Relaxed structures: RuRhCo6

Biaxial strain was applied to RuRhCo6 in the (001) plane. Positive strain is tensile. Indices refer to the conventional cell of the ordered crystal (Pmm2). On the hexagonal axes of the simpler crystal in which Ru and Rh aren't told apart, (001) is of the type {10-10}. The atoms and the rest of the lattice relaxed, so that the only stress is the imposed one.

RuRhCo6 (Pmm2), -2% biaxial strain in the (001) plane, spin-polarized, relaxed in PBEsol (VASP):
{"group": "Pmm2", "cell": {"a": 2.499, "b": 7.83, "c": 4.485}, "sites": [["Co", "1a", 0, 0, 0.0035], ["Co", "1c", 0.5, 0, 0.5031], ["Co", "2g", 0, 0.2415, 0.3315], ["Co", "2h", 0.5, 0.2393, 0.8286], ["Rh", "1b", 0, 0.5, 0.0026], ["Ru", "1d", 0.5, 0.5, 0.504]]}

RuRhCo6 (Pmm2), -1% biaxial strain in the (001) plane, spin-polarized, relaxed in PBEsol (VASP):
{"group": "Pmm2", "cell": {"a": 2.524, "b": 7.91, "c": 4.449}, "sites": [["Co", "1a", 0, 0, 0.0016], ["Co", "1c", 0.5, 0, 0.5012], ["Co", "2g", 0, 0.2418, 0.333], ["Co", "2h", 0.5, 0.2395, 0.83], ["Rh", "1b", 0, 0.5, 0.0016], ["Ru", "1d", 0.5, 0.5, 0.503]]}

RuRhCo6 (Pmm2), +1% biaxial strain in the (001) plane, spin-polarized, relaxed in PBEsol (VASP):
{"group": "Pmm2", "cell": {"a": 2.575, "b": 8.069, "c": 4.383}, "sites": [["Co", "1a", 0, 0, 0.9971], ["Co", "1c", 0.5, 0, 0.497], ["Co", "2g", 0, 0.2423, 0.336], ["Co", "2h", 0.5, 0.2396, 0.8333], ["Rh", "1b", 0, 0.5, 0.9997], ["Ru", "1d", 0.5, 0.5, 0.501]]}

RuRhCo6 (Pmm2), +2% biaxial strain in the (001) plane, spin-polarized, relaxed in PBEsol (VASP):
{"group": "Pmm2", "cell": {"a": 2.601, "b": 8.149, "c": 4.353}, "sites": [["Co", "1a", 0, 0, 0.995], ["Co", "1c", 0.5, 0, 0.4949], ["Co", "2g", 0, 0.2425, 0.3374], ["Co", "2h", 0.5, 0.2397, 0.8348], ["Rh", "1b", 0, 0.5, 0.9989], ["Ru", "1d", 0.5, 0.5, 0.5002]]}

RuRhCo6 (Pmm2), +2% biaxial strain in the (001) plane, other dimensions held, spin-polarized, relaxed in PBEsol (VASP):
{"group": "Pmm2", "cell": {"a": 2.601, "b": 8.149, "c": 4.415}, "sites": [["Co", "1a", 0, 0, 0.997], ["Co", "1c", 0.5, 0, 0.4966], ["Co", "2g", 0, 0.2427, 0.3363], ["Co", "2h", 0.5, 0.2398, 0.8334], ["Rh", "1b", 0, 0.5, 0.9994], ["Ru", "1d", 0.5, 0.5, 0.5008]]}
